Relaxed structures: Cd7S3SeTe3

In Cd7S3SeTe3, one Te atom in 9 (site 1 of 3) was replaced by Sb, I or Bi. All runs used one cell of 42 atoms, in which the atoms and the lattice relaxed.

Cd7S3SeTe3 (Cm), relaxed in r2SCAN:
{"group": "Cm", "cell": {"a": 7.594, "b": 4.384, "c": 25.251, "beta": 95.76}, "sites": [["Cd", "2a", 0.0028, 0, 0.0084], ["Cd", "2a", 0.0736, 0.5, 0.7207], ["Cd", "2a", 0.1413, 0, 0.4239], ["Cd", "2a", 0.2124, 0.5, 0.1373], ["Cd", "2a", 0.293, 0, 0.879], ["Cd", "2a", 0.3545, 0.5, 0.5634], ["Cd", "2a", 0.4219, 0, 0.2658], ["S", "2a", 0.1786, 0.5, 0.0358], ["S", "2a", 0.3882, 0, 0.1648], ["S", "2a", 0.4689, 0.5, 0.9068], ["Se", "2a", 0.3194, 0.5, 0.4581], ["Te", "2a", 0.0363, 0.5, 0.6088], ["Te", "2a", 0.1038, 0, 0.3113], ["Te", "2a", 0.2554, 0, 0.7662]]}

Cd7S3SeTe3 (Cm), relaxed in PBEsol:
{"group": "Cm", "cell": {"a": 7.513, "b": 4.338, "c": 25.056, "beta": 95.74}, "sites": [["Cd", "2a", 0.0028, 0, 0.0085], ["Cd", "2a", 0.0735, 0.5, 0.7205], ["Cd", "2a", 0.1411, 0, 0.4235], ["Cd", "2a", 0.2124, 0.5, 0.1373], ["Cd", "2a", 0.2932, 0, 0.8795], ["Cd", "2a", 0.3543, 0.5, 0.563], ["Cd", "2a", 0.4218, 0, 0.2654], ["S", "2a", 0.1786, 0.5, 0.0358], ["S", "2a", 0.3882, 0, 0.1647], ["S", "2a", 0.4689, 0.5, 0.9068], ["Se", "2a", 0.3194, 0.5, 0.4581], ["Te", "2a", 0.0364, 0.5, 0.609], ["Te", "2a", 0.1038, 0, 0.3113], ["Te", "2a", 0.2555, 0, 0.7664]]}

Cd7S3SeTe3 (started in Cm), relaxed in B3LYP:
{"group": "R3m", "cell": {"a": 4.461, "c": 76.604}, "sites": [["Cd", "3a", 0, 0, 0.0025], ["Cd", "3a", 0, 0, 0.1413], ["Cd", "3a", 0, 0, 0.2925], ["Cd", "3a", 0, 0, 0.4223], ["Cd", "3a", 0, 0, 0.5735], ["Cd", "3a", 0, 0, 0.7124], ["Cd", "3a", 0, 0, 0.8546], ["S", "3a", 0, 0, 0.3886], ["S", "3a", 0, 0, 0.6787], ["S", "3a", 0, 0, 0.9688], ["Se", "3a", 0, 0, 0.8195], ["Te", "3a", 0, 0, 0.1038], ["Te", "3a", 0, 0, 0.255], ["Te", "3a", 0, 0, 0.5361]]}

Cd7S3SeTe3 (started in Cm), relaxed in HSE06:
{"group": "R3m", "cell": {"a": 4.388, "c": 75.526}, "sites": [["Cd", "3a", 0, 0, 0.0027], ["Cd", "3a", 0, 0, 0.1413], ["Cd", "3a", 0, 0, 0.2928], ["Cd", "3a", 0, 0, 0.4221], ["Cd", "3a", 0, 0, 0.5735], ["Cd", "3a", 0, 0, 0.7125], ["Cd", "3a", 0, 0, 0.8545], ["S", "3a", 0, 0, 0.3885], ["S", "3a", 0, 0, 0.6787], ["S", "3a", 0, 0, 0.9689], ["Se", "3a", 0, 0, 0.8194], ["Te", "3a", 0, 0, 0.1038], ["Te", "3a", 0, 0, 0.2552], ["Te", "3a", 0, 0, 0.5362]]}

Sb substituting for Te (site 1 of 3) in Cd7S3SeTe3 (Cm), 1 in 9, relaxed in r2SCAN:
42
Lattice="6.5494 -3.781 0.0002 0 -7.562 0.0004 0 2.5221 -25.2805" pbc="T T T"
Cd 0 -5.045 -25.062
Cd 4.362 -5.038 -25.061
Cd 2.187 -1.257 -25.061
S 4.37 -7.559 -24.354
S 2.179 -3.778 -24.354
S 0 -0.003 -24.354
Cd 4.368 -7.561 -21.808
Cd 2.182 -3.78 -21.808
Cd 0 0 -21.808
S 2.184 -6.301 -21.102
S 0 -2.519 -21.098
S 4.366 -2.52 -21.102
Cd 2.186 -6.302 -18.57
Cd 0 -2.517 -18.566
Cd 4.364 -2.521 -18.57
Te 0 -5.041 -17.414
Te 4.365 -5.04 -17.404
Te 2.184 -1.259 -17.404
Cd 0 -5.041 -14.593
Cd 4.366 -5.04 -14.579
Cd 2.183 -1.259 -14.58
Se 4.369 -7.563 -13.705
Se 2.18 -3.782 -13.706
Se 0 0.004 -13.705
Cd 4.385 -7.572 -11.065
Cd 2.164 -3.791 -11.065
Cd 0 0.023 -11.065
Te 2.199 -6.31 -9.898
Te 0 -2.501 -9.897
Te 4.35 -2.529 -9.898
Cd 2.124 -6.266 -7.086
Cd 0 -2.591 -7.085
Cd 4.425 -2.485 -7.086
Sb 0 -5.043 -5.866
Te 4.367 -5.04 -5.916
Te 2.182 -1.259 -5.916
Cd 0 -5.041 -3.094
Cd 4.366 -5.041 -3.034
Cd 2.183 -1.26 -3.034
S 4.354 -7.555 -2.328
S 2.196 -3.774 -2.328
S 0 -0.014 -2.329

Sb substituting for Te (site 1 of 3) in Cd7S3SeTe3 (Cm), 1 in 9, relaxed in PBEsol:
42
Lattice="6.4822 -3.7425 0.0002 0 -7.4849 0.0005 0 2.4965 -25.0627" pbc="T T T"
Cd 0 -4.994 -24.848
Cd 4.317 -4.986 -24.847
Cd 2.165 -1.243 -24.848
S 4.326 -7.481 -24.146
S 2.156 -3.739 -24.146
S 0 -0.003 -24.146
Cd 4.323 -7.484 -21.62
Cd 2.159 -3.742 -21.62
Cd 0 -0.001 -21.62
S 2.161 -6.237 -20.921
S 0 -2.494 -20.917
S 4.321 -2.495 -20.921
Cd 2.164 -6.239 -18.413
Cd 0 -2.492 -18.409
Cd 4.319 -2.497 -18.414
Te 0 -4.991 -17.262
Te 4.321 -4.989 -17.251
Te 2.162 -1.247 -17.251
Cd 0 -4.99 -14.472
Cd 4.321 -4.99 -14.456
Cd 2.161 -1.247 -14.456
Se 4.325 -7.486 -13.585
Se 2.157 -3.744 -13.585
Se 0 0.004 -13.585
Cd 4.343 -7.496 -10.97
Cd 2.139 -3.754 -10.97
Cd 0 0.026 -10.971
Te 2.179 -6.247 -9.805
Te 0 -2.473 -9.805
Te 4.303 -2.504 -9.805
Cd 2.104 -6.203 -7.026
Cd 0 -2.558 -7.026
Cd 4.378 -2.461 -7.026
Te 4.321 -4.988 -5.862
Te 2.161 -1.246 -5.863
Sb 0 -4.988 -5.811
Cd 0 -4.989 -3.062
Cd 4.321 -4.989 -3.012
Cd 2.161 -1.247 -3.012
S 4.31 -7.478 -2.312
S 2.172 -3.735 -2.312
S 0 -0.012 -2.312

Sb substituting for Te (site 1 of 3) in Cd7S3SeTe3 (Cm), 1 in 9, relaxed in HSE06:
42
Lattice="6.5541 -3.7835 0.0002 0 -7.5669 0.0003 0 2.5233 -25.341" pbc="T T T"
Cd 0 -5.048 -25.129
Cd 4.366 -5.041 -25.129
Cd 2.188 -1.258 -25.129
S 4.373 -7.564 -24.406
S 2.181 -3.781 -24.406
S 0 -0.003 -24.406
Cd 4.371 -7.566 -21.858
Cd 2.183 -3.782 -21.858
Cd 0 0 -21.858
S 2.185 -6.305 -21.137
S 0 -2.521 -21.134
S 4.369 -2.522 -21.138
Cd 2.187 -6.306 -18.602
Cd 0 -2.519 -18.599
Cd 4.367 -2.523 -18.603
Te 0 -5.045 -17.448
Te 4.369 -5.043 -17.441
Te 2.185 -1.26 -17.441
Cd 0 -5.044 -14.624
Cd 4.369 -5.044 -14.613
Cd 2.185 -1.26 -14.614
Se 4.372 -7.567 -13.735
Se 2.182 -3.784 -13.735
Se 0 0.003 -13.735
Cd 4.385 -7.575 -11.091
Cd 2.169 -3.792 -11.091
Cd 0 0.019 -11.09
Te 2.198 -6.313 -9.928
Te 0 -2.507 -9.928
Te 4.356 -2.53 -9.928
Cd 2.13 -6.271 -7.116
Cd 0 -2.59 -7.115
Cd 4.424 -2.488 -7.116
Sb 0 -5.047 -5.886
Te 4.371 -5.043 -5.939
Te 2.183 -1.26 -5.939
Cd 0 -5.045 -3.11
Cd 4.369 -5.045 -3.052
Cd 2.185 -1.261 -3.052
S 4.356 -7.559 -2.337
S 2.198 -3.776 -2.337
S 0 -0.016 -2.337

I substituting for Te (site 1 of 3) in Cd7S3SeTe3 (Cm), 1 in 9, relaxed in r2SCAN:
42
Lattice="6.5898 -3.8059 -0.0004 0 -7.6118 -0.0008 0 2.5347 -25.2719" pbc="T T T"
Cd 0 -5.091 -25
Cd 4.383 -5.073 -25.001
Cd 2.207 -1.267 -25.001
S 4.398 -7.613 -24.356
S 2.192 -3.807 -24.355
S 0 -0.009 -24.355
Cd 4.394 -7.615 -21.789
Cd 2.196 -3.809 -21.788
Cd 0 -0.005 -21.788
S 2.196 -6.346 -21.111
S 0 -2.541 -21.108
S 4.394 -2.54 -21.11
Cd 2.194 -6.345 -18.58
Cd 0 -2.543 -18.577
Cd 4.395 -2.539 -18.579
Te 0 -5.078 -17.422
Te 4.393 -5.077 -17.431
Te 2.197 -1.271 -17.43
Cd 0 -5.075 -14.602
Cd 4.393 -5.075 -14.614
Cd 2.197 -1.269 -14.614
Se 4.391 -7.611 -13.731
Se 2.199 -3.805 -13.73
Se 0 -0.003 -13.73
Cd 4.365 -7.595 -11.113
Cd 2.225 -3.789 -11.113
Cd 0 -0.032 -11.113
Te 2.175 -6.33 -9.938
Te 0 -2.562 -9.938
Te 4.415 -2.524 -9.938
Cd 2.36 -6.437 -7.167
Cd 4.229 -2.631 -7.167
Cd 0 -2.347 -7.167
I 0 -5.073 -5.931
Te 4.393 -5.073 -5.855
Te 2.197 -1.267 -5.854
Cd 4.393 -5.076 -2.903
Cd 2.197 -1.27 -2.902
Cd 0 -5.076 -2.71
S 4.391 -7.612 -2.329
S 2.199 -3.806 -2.328
S 0 -0.004 -2.327

I substituting for Te (site 1 of 3) in Cd7S3SeTe3 (Cm), 1 in 9, relaxed in PBEsol:
42
Lattice="6.521 -3.7664 -0.0006 0 -7.5327 -0.0012 0 2.5069 -25.043" pbc="T T T"
Cd 0 -5.037 -24.779
Cd 4.339 -5.023 -24.78
Cd 2.182 -1.256 -24.779
S 4.351 -7.536 -24.137
S 2.17 -3.769 -24.136
S 0 -0.01 -24.136
Cd 4.347 -7.537 -21.591
Cd 2.174 -3.771 -21.59
Cd 0 -0.006 -21.59
S 2.173 -6.282 -20.919
S 0 -2.516 -20.917
S 4.348 -2.515 -20.919
Cd 2.171 -6.281 -18.412
Cd 0 -2.519 -18.41
Cd 4.35 -2.514 -18.412
Te 0 -5.027 -17.26
Te 4.347 -5.026 -17.27
Te 2.174 -1.26 -17.27
Cd 0 -5.023 -14.468
Cd 4.347 -5.023 -14.481
Cd 2.174 -1.256 -14.48
Se 4.345 -7.532 -13.605
Se 2.176 -3.765 -13.604
Se 0 -0.004 -13.604
Cd 4.317 -7.515 -11.008
Cd 2.204 -3.749 -11.008
Cd 0 -0.035 -11.008
Te 2.148 -6.262 -9.843
Te 0 -2.539 -9.842
Te 4.373 -2.496 -9.843
Cd 2.323 -6.362 -7.098
Cd 4.198 -2.596 -7.097
Cd 0 -2.338 -7.097
I 0 -5.02 -5.865
Te 4.347 -5.021 -5.798
Te 2.174 -1.254 -5.797
Cd 4.347 -5.023 -2.89
Cd 2.174 -1.257 -2.889
Cd 0 -5.023 -2.714
S 4.344 -7.532 -2.313
S 2.176 -3.766 -2.313
S 0 -0.004 -2.311

I substituting for Te (site 1 of 3) in Cd7S3SeTe3 (Cm), 1 in 9, relaxed in HSE06:
42
Lattice="6.5982 -3.8089 0.0003 0 -7.6178 0.0006 0 2.5413 -25.3518" pbc="T T T"
Cd 0 -5.091 -25.084
Cd 4.387 -5.07 -25.084
Cd 2.211 -1.261 -25.084
S 4.404 -7.614 -24.416
S 2.194 -3.805 -24.417
S 0 -0.005 -24.417
Cd 4.399 -7.616 -21.851
Cd 2.199 -3.807 -21.851
Cd 0 0 -21.852
S 2.199 -6.347 -21.153
S 0 -2.539 -21.151
S 4.399 -2.538 -21.154
Cd 2.198 -6.346 -18.621
Cd 0 -2.54 -18.619
Cd 4.4 -2.537 -18.621
Te 0 -5.078 -17.468
Te 4.398 -5.077 -17.474
Te 2.2 -1.268 -17.475
Cd 4.399 -5.077 -14.656
Cd 2.2 -1.268 -14.656
Cd 0 -5.077 -14.647
Se 4.397 -7.615 -13.769
Se 2.201 -3.806 -13.77
Se 0 -0.001 -13.77
Cd 4.375 -7.602 -11.148
Cd 2.223 -3.793 -11.148
Cd 0 -0.026 -11.148
Te 2.181 -6.336 -9.979
Te 0 -2.559 -9.979
Te 4.417 -2.527 -9.979
Cd 2.363 -6.441 -7.204
Cd 4.235 -2.632 -7.204
Cd 0 -2.349 -7.204
I 0 -5.077 -5.984
Te 4.399 -5.077 -5.897
Te 2.199 -1.268 -5.898
Cd 4.399 -5.079 -2.931
Cd 2.199 -1.27 -2.931
Cd 0 -5.079 -2.719
S 4.396 -7.617 -2.333
S 2.202 -3.808 -2.333
S 0 -0.003 -2.333

Bi substituting for Te (site 1 of 3) in Cd7S3SeTe3 (Cm), 1 in 9, spin-polarized, relaxed in r2SCAN:
42
Lattice="6.5565 -3.7853 0.0002 0 -7.5705 0.0004 0 2.5247 -25.3327" pbc="T T T"
Cd 0 -5.059 -25.093
Cd 4.359 -5.039 -25.092
Cd 2.197 -1.254 -25.092
S 4.38 -7.565 -24.39
S 2.177 -3.779 -24.39
S 0 -0.009 -24.39
Cd 4.374 -7.569 -21.842
Cd 2.183 -3.783 -21.842
Cd 0 -0.001 -21.842
S 2.186 -6.308 -21.142
S 0 -2.522 -21.135
S 4.37 -2.523 -21.143
Cd 2.188 -6.309 -18.609
Cd 0 -2.519 -18.601
Cd 4.368 -2.524 -18.609
Te 0 -5.048 -17.457
Te 4.37 -5.045 -17.446
Te 2.187 -1.26 -17.446
Cd 0 -5.047 -14.635
Cd 4.371 -5.046 -14.62
Cd 2.186 -1.261 -14.62
Se 4.375 -7.571 -13.751
Se 2.182 -3.786 -13.751
Se 0 0.004 -13.751
Cd 4.386 -7.578 -11.109
Cd 2.171 -3.793 -11.109
Cd 0 0.018 -11.109
Te 2.2 -6.316 -9.949
Te 0 -2.506 -9.948
Te 4.357 -2.531 -9.949
Cd 2.167 -6.298 -7.141
Cd 0 -2.545 -7.14
Cd 4.389 -2.513 -7.141
Te 4.371 -5.047 -5.922
Te 2.185 -1.261 -5.922
Bi 0 -5.047 -5.843
Cd 0 -5.047 -3.002
Cd 4.371 -5.047 -3.038
Cd 2.186 -1.262 -3.039
S 4.349 -7.558 -2.308
S 2.207 -3.773 -2.308
S 0 -0.025 -2.309

Bi substituting for Te (site 1 of 3) in Cd7S3SeTe3 (Cm), 1 in 9, spin-polarized, relaxed in PBEsol (doubtful):
42
Lattice="6.4839 -3.7433 0.0003 0 -7.4865 0.0007 0 2.4978 -25.1483" pbc="T T T"
Cd 0 -5.002 -24.904
Cd 4.311 -4.982 -24.904
Cd 2.173 -1.239 -24.904
S 4.331 -7.479 -24.212
S 2.153 -3.736 -24.212
S 0 -0.007 -24.212
Cd 4.325 -7.484 -21.681
Cd 2.159 -3.741 -21.682
Cd 0 -0.001 -21.682
S 2.162 -6.238 -20.989
S 0 -2.493 -20.981
S 4.322 -2.495 -20.989
Cd 2.165 -6.24 -18.481
Cd 0 -2.491 -18.474
Cd 4.319 -2.497 -18.482
Te 0 -4.992 -17.329
Te 4.321 -4.989 -17.316
Te 2.163 -1.246 -17.317
Cd 0 -4.991 -14.54
Cd 4.322 -4.99 -14.522
Cd 2.162 -1.247 -14.522
Se 2.157 -3.745 -13.65
Se 0 0.004 -13.651
Se 4.327 -7.488 -13.65
Cd 4.341 -7.496 -11.038
Cd 2.143 -3.753 -11.039
Cd 0 0.022 -11.039
Te 2.178 -6.247 -9.871
Te 0 -2.475 -9.87
Te 4.306 -2.504 -9.871
Cd 2.141 -6.225 -7.099
Cd 0 -2.518 -7.098
Cd 4.343 -2.482 -7.099
Te 4.322 -4.989 -5.874
Te 2.162 -1.246 -5.874
Bi 0 -4.99 -5.783
Cd 0 -4.99 -2.953
Cd 4.322 -4.99 -3.005
Cd 2.161 -1.247 -3.005
S 4.302 -7.474 -2.291
S 2.182 -3.73 -2.291
S 0 -0.023 -2.292
